Computed properties of LiMgP (P63mc)

LiMgP was built from LiZnP (P63mc) by replacing Zn by Mg.

Method
VASP relaxed the cell in r2SCAN, with PBE PAW potentials (Li_sv, Mg, P), a 520 eV cutoff, Gaussian smearing of 0.1 eV. That geometry also served for the hybrid HSE06 (VASP).

Computing times, on virtual CPUs of a shared Intel Xeon server
Method | k-points | One run
r2SCAN (VASP) | 11×11×6 | 6.5 min on 1 CPU
LAK (VASP) | 11×11×6 | 4.9 min on 1 CPU
DD-r2SCANH (VASP) | 6×6×3 | 4.7 min on 2 CPUs
HSE06 (VASP) | 6×6×3 | 2.4 min on 4 CPUs
One run is the wall time to compute the 6-atom cell from scratch, at fixed geometry with those k-points, plus any analysis of its bands, orbitals and charges, which differs between methods. One run of DD-r2SCANH (VASP) leaves out the run for its permittivity.

The formation energy's elemental references include orthorhombic P. For the thermal conductivity, force constants were fitted to randomly displaced supercells, with k-meshes of their own, for the phonons' Boltzmann equation with three-phonon, four-phonon and isotope scattering. The crystal is perfect, ordered and at its 0 K volume, and conduction and scattering by electrons are left out. With r2SCAN or PBEsol, half of about 90 measured crystals came within a fifth and nine in ten within a factor of 2, not counting the softest and most anharmonic, for which no value is given. Heat that tunnels between modes is added, by Wigner's formula. Where no program gave Born charges under r2SCAN, PBEsol's were used, which in eleven tests changed a value by up to 4%. A learned potential lacks long-range dipole forces, and is typically 10 to 25% from DFT.

Structure
data_LiMgP
_symmetry_space_group_name_H-M 'P63mc'
_symmetry_Int_Tables_number 186
_cell_length_a 4.179
_cell_length_b 4.179
_cell_length_c 7.111
_cell_angle_alpha 90
_cell_angle_beta 90
_cell_angle_gamma 120
loop_
_atom_site_label
_atom_site_fract_x
_atom_site_fract_y
_atom_site_fract_z
Li1 0 0 0.4631
P1 0.6667 0.3333 0.3618
Mg1 0.3333 0.6667 0.2288

Properties
Method | Band gap (eV) | Formation energy (eV/atom) | Volume per atom (Å³) | Mean lattice thermal conductivity at 300 K (W/(m K))
r2SCAN | 2.19 | −0.810 | 17.93 | 7.28
HSE06 | 2.42 | n/a | n/a | n/a

In r2SCAN the gap is indirect; the valence edge is mainly P p.

Experiment
A sample of this composition has been made, with a cell that fits F-43m (Beleanu et al., 2011).

Stability
At 0 K, PBEsol in the program GPAW finds no imaginary vibration at the zone centre.